Trigonal In2TeP from first principles

This crystal was derived from In2TeS (R-3m; itself made from InTe by substitution) by replacing S by P.

r2SCAN: meta-GGA DFT (VASP), gave the structure
PBE: plane-wave DFT (Quantum ESPRESSO), relaxed for itself
SevenNet-0: machine-learned potential, relaxed for itself

Computing times, on virtual CPUs of a shared server
Method | k-points | One run
r2SCAN (VASP) | 10×10×10 | not given
r2SCAN (GPAW) | 10×10×10 | 8.2 min on 8 CPUs
PBE (Quantum ESPRESSO) | 10×10×10 | not given
LAK (VASP) | 10×10×10 | not given
SevenNet-0 | n/a | under 1 s on 1 CPU
One run is the wall time to compute the 4-atom cell from scratch, at fixed geometry with those k-points, plus any analysis of its bands, orbitals and charges, which differs between methods.

The density of states is a broadened average over interpolated bands, and can be 20% or more from the value at the Fermi level itself. The formation energy's elemental references include orthorhombic P. The Fermi velocity is from interpolated bands, which at times puts it 10 to 20% too low.

Property | Method and value
Formation energy (eV/atom) | r2SCAN gives −0.265, PBE gives −0.165, SevenNet-0 gives −0.152
Volume per atom (Å³) | r2SCAN gives 24.91, PBE gives 25.53, SevenNet-0 gives 26.00
Bulk modulus (GPa) | SevenNet-0 gives 46
Density of states at E_F (states/eV per atom) | r2SCAN gives 0.20, PBE gives 0.22
Mean Fermi velocity (10⁵ m/s) | r2SCAN gives 11.8, PBE gives 11.1

It has no band gap in r2SCAN.

At 0 K, SevenNet-0 finds a vibration that is very soft or unstable.

The crystal is trigonal, R-3m (No. 166, hexagonal axes), with a = 4.101 Å, c = 20.530 Å. Its sites are P 3a (0, 0, 0); In 6c (0, 0, 0.2624); Te 3b (0, 0, 1/2).